Relaxed structures: MoO2

In MoO2, every Mo atom was replaced by Ti or Nb. Each began in the structure of MoO2, and the atoms and the lattice relaxed within its symmetry.

MoO2 (P42/mnm), spin-polarized, relaxed in LDA+U (VASP):
{"group": "P4_2/mnm", "cell": {"a": 4.633, "c": 3.174}, "sites": [["Mo", "2b", 0, 0, 0.5], ["O", "4f", 0.198, 0.198, 0]]}

MoO2 (P42/mnm), spin-polarized, relaxed in MS-PBEl (VASP):
{"group": "P4_2/mnm", "cell": {"a": 4.665, "c": 3.2}, "sites": [["Mo", "2b", 0, 0, 0.5], ["O", "4f", 0.1955, 0.1955, 0]]}

TiO2 (P42/mnm), relaxed in LDA+U (VASP):
{"group": "P4_2/mnm", "cell": {"a": 4.593, "c": 2.987}, "sites": [["O", "4f", 0.1957, 0.1957, 0], ["Ti", "2b", 0, 0, 0.5]]}

TiO2 (P42/mnm), relaxed in MS-PBEl (VASP):
{"group": "P4_2/mnm", "cell": {"a": 4.639, "c": 2.976}, "sites": [["O", "4f", 0.195, 0.195, 0], ["Ti", "2b", 0, 0, 0.5]]}

NbO2 (P42/mnm), unstable to distortion according to a learned potential, relaxed in LDA+U (VASP):
{"group": "P4_2/mnm", "cell": {"a": 4.932, "c": 2.896}, "sites": [["Nb", "2b", 0, 0, 0.5], ["O", "4f", 0.2107, 0.2107, 0]]}

NbO2 (P42/mnm), unstable to distortion according to a learned potential, relaxed in MS-PBEl (VASP):
{"group": "P4_2/mnm", "cell": {"a": 4.971, "c": 2.881}, "sites": [["Nb", "2b", 0, 0, 0.5], ["O", "4f", 0.214, 0.214, 0]]}

NbO2 (P42/mnm), held on the lattice of MoO2, relaxed in PBEsol (our DFT code):
{"group": "P4_2/mnm", "cell": {"a": 4.619, "c": 3.158}, "sites": [["Nb", "2b", 0, 0, 0.5], ["O", "4f", 0.197, 0.197, 0]]}

NbO2 (P42/mnm), held on the lattice of MoO2, relaxed in LDA+U (VASP):
{"group": "P4_2/mnm", "cell": {"a": 4.633, "c": 3.174}, "sites": [["Nb", "2b", 0, 0, 0.5], ["O", "4f", 0.1967, 0.1967, 0]]}

NbO2 (P42/mnm), held on the lattice of MoO2, relaxed in MS-PBEl (VASP):
{"group": "P4_2/mnm", "cell": {"a": 4.666, "c": 3.2}, "sites": [["Nb", "2b", 0, 0, 0.5], ["O", "4f", 0.1966, 0.1966, 0]]}

NbO2 (P42/mnm), held on the lattice of MoO2, relaxed in HSE06 (our DFT code):
{"group": "P4_2/mnm", "cell": {"a": 4.622, "c": 3.168}, "sites": [["Nb", "2b", 0, 0, 0.5], ["O", "4f", 0.1938, 0.1938, 0]]}
